Hexagonal CaAl2O4 from first principles

CaAl2O4 was derived from BaAl2O4 (P6322) by replacing Ba by Ca.

Method
Structure relaxed by HSE06 in our DFT code. Also run on that structure: RPA@r2SCAN (VASP). Relaxed separately: r2SCAN (our DFT code) and the machine-learned potential MACE-MPA-0.

Computing times, on virtual CPUs of a shared AMD EPYC server
Method | k-points | One run
HSE06 (our DFT code) | 5×5×3 | 53 s on 2 CPUs
r2SCAN (our DFT code) | 5×5×3 | 32 s on 1 CPU
MVS (VASP) | 5×5×3 | not given
MS2 (VASP) | 5×5×3 | not given
RPA@r2SCAN (VASP) | n/a | not given
HSE06+BSE (VASP) | 5×5×3 | not given
MACE-MPA-0 | n/a | under 1 s on 1 CPU
One run is the wall time to compute the 14-atom cell from scratch, at fixed geometry with those k-points, plus any analysis of its bands, orbitals and charges, which differs between methods. The time of a method with +BSE in its name includes its semilocal bands and screening, but not the run whose gap it borrows. The RPA's time for a cell covers about twenty starts of its program, on the primitive cell and several k-meshes, which count as one run.

A machine-learned potential finds that this structure, once disturbed, distorts and gains at least 120 meV per atom. The RPA's numerical error is about 5 meV per atom in a crystal with a clear gap and 15 in one without, or at times three times that, so it doesn't resolve smaller differences.

Structure
Hexagonal, P6322 (No. 182), with a = 5.042 Å, c = 8.490 Å
O 2c (1/3, 2/3, 1/4), 6g (0, 0.6727, 0)
Al 4f (1/3, 2/3, 0.049)
Ca 2b (0, 0, 1/4)

Al has 4 O at 1.70 to 1.75 Å.

Stability
At 0 K, HSE06 finds it unstable, with imaginary vibration at the zone centre (down to 175i cm⁻¹).

Properties
Property | HSE06 | r2SCAN | RPA@r2SCAN | MACE-MPA-0
Band gap (eV) | 4.82 | 3.80 | n/a | n/a
Formation energy (eV/atom) | −3.035 | −3.190 | −3.246 | −3.088
Volume per atom (Å³) | 13.35 | 13.29 | n/a | 13.79
Harmonic-mean electron mass (m_e) | n/a | 0.463 | n/a | n/a
Highest TO phonon at Γ (cm⁻¹) | 1086 | 1085 | n/a | 1051

In HSE06 the gap is indirect. Excitons were added by the Bethe-Salpeter equation (HSE06+BSE, in VASP), on PBEsol bands moved rigidly to the gap of HSE06. The equation's k-mesh and limited bands can put its refractive index 5% off, or 10% near the absorption edge. HSE06's gap is often 1 to 3 eV too narrow in a wide-gap crystal, and about 1 eV in a thin film, which puts the excitons too low by as much, and an index up to 15% too high. In HSE06+BSE, the mean refractive index at 589 nm is 1.78.

Experiment
A sample of this composition has been made, with a cell that fits P21/m (Lazic et al., 2006).